Crystal record: Eu2Cu12Zn3Ga2 (R-3m)

The starting structure is that of Dy2Cu12Ga5 (R-3m), with Dy replaced by Eu, and the Ga on one of its sites replaced by Zn.

Method
VASP relaxed the atoms and the lattice in PBE+U, with PBE PAW potentials (Cu, Zn, Ga_d, Eu), a 520 eV cutoff, Gaussian smearing of 0.1 eV, U = 6 eV on Eu f and 4×4×4 k-points along the computed cell's own vectors. The spins are collinear and spin–orbit coupling is left out, so no moment has an orbital part. An atom's moment is the part within a sphere round it, so the atoms' moments needn't add up to the cell's. In a test, a search of spin orders like the one below ended with antiparallel spins for three in four known antiferromagnets, and with parallel ones for seven in eight ferromagnets.

Computing times, on virtual CPUs of a shared Intel Xeon server
Method | k-points | Work | Runs | Total CPU time
PBE+U (VASP) | 4×4×4 | 1 cell of 19 atoms, relaxed | 3 | 16 h
A total includes any relaxation, mostly from another method's geometry, and further runs for band edges, spin states, other properties or references, whose cells and meshes can differ.

The PBE+U formation energy is against the pure elements, each relaxed by the same method, and has no fitted corrections. In a test on known compounds, such values lay typically 0.05 eV per atom from measured enthalpies, and over 0.18 in one case of ten. It doesn't show whether the crystal is stable against other compounds.

Structure
The crystal is trigonal (R-3m). Its 19-atom cell in extended XYZ format, in Å:
19
Lattice="4.4429 2.5651 4.2605 -4.4429 2.5651 4.2605 0 -5.1303 4.2605" pbc="T T T"
Cu 1.324 -2.838 4.26
Cu 1.796 2.565 4.26
Cu -3.119 0.273 4.26
Cu -1.796 2.565 4.26
Cu -1.324 -2.838 4.26
Cu 3.119 0.273 4.26
Cu 2.252 1.3 6.542
Cu -2.252 1.3 6.542
Cu 0 -2.6 6.542
Cu -2.252 -1.3 6.24
Cu 2.252 -1.3 6.24
Cu 0 2.6 6.24
Zn -2.221 1.283 2.13
Zn 0 -2.565 2.13
Zn 2.221 1.283 2.13
Ga 0 0 11.515
Ga 0 0 1.267
Eu 0 0 8.306
Eu 0 0 4.476

Spin moments in μB, in the same order of atoms:
PBE+U: 0.01 0.01 0.01 0.01 0.01 0.01 0.01 0.01 0.01 0.01 0.01 0.01 0.00 0.00 0.00 0.01 0.01 6.71 6.71

Results
Net spin moment of the 19-atom cell: PBE+U gives 14.49 μB
Formation energy: PBE+U gives −0.091 eV/atom
Volume: PBE+U gives 15.33 Å³ per atom

In PBE+U the state given has parallel spins, and no gap or one of under 0.1 eV. Its spins started with sizes of 7 μB on Eu. The crystal was first relaxed from a start with parallel spins, and one other pattern of signs was then tried at that geometry. The first state is the one given. The other had antiparallel spins that cancel, and lay within 1 meV per atom of Eu of it, above or below. So small a difference leaves the true order open. The relaxation kept the symmetry of the atoms and their starting spins. Any distortions of under 0.02 Å were then averaged out.